Li6Sb2Se5S (P1)

This crystal was derived from Li3SbS3 (R-3) by replacing 83.3% of the S by Se in an ordered pattern.

PBEsol: plane-wave DFT (VASP), gave the structure
PET-OMat-S: machine-learned potential, relaxed for itself

Computing times, on virtual CPUs of a shared server
Method | k-points | One run
PBEsol (VASP) | 4×4×4 | 5.2 min on 2 CPUs
PET-OMat-S | n/a | under 1 s on 1 CPU
One run is the wall time to compute the 14-atom cell from scratch, at fixed geometry with those k-points, plus any analysis of its bands, orbitals and charges, which differs between methods.

The formation energy's elemental references include the S8 molecule. In PBEsol, the conduction edge lies off the points of symmetry and was only roughly located, which at times puts the electron mass 10% or more off.

Triclinic, P1 (No. 1), with a = 7.303 Å, b = 7.305 Å, c = 7.794 Å, α = 62.2°, β = 89.9°, γ = 60.2°
Li (0.640, 0.470, 0.843), (0.087, 0.232, 0.133), (0.303, 0.065, 0.859), (0.683, 0.944, 0.150), (0.905, 0.769, 0.845), (0.373, 0.539, 0.147)
Se (0.225, 0.819, 0.756), (0.425, 0.796, 0.254), (0.040, 0.533, 0.242), (0.573, 0.199, 0.759), (0.776, 0.185, 0.244)
S (0.965, 0.464, 0.758)
Sb (0.834, 0.338, 0.487), (0.172, 0.649, 0.521)

At 0 K, PET-OMat-S finds no imaginary vibration at the zone centre.

Property | PBEsol | PET-OMat-S
Band gap (eV) | 1.71 | n/a
Formation energy (eV/atom) | −0.864 | −0.877
Volume per atom (Å³) | 21.74 | 23.00
Bulk modulus (GPa) | n/a | 22
Harmonic-mean electron mass (m_e) | 0.569 | n/a
Harmonic-mean hole mass (m_e) | 1.10 | n/a

In PBEsol the gap is nearly direct; the valence edge is mainly Se p and Sb s.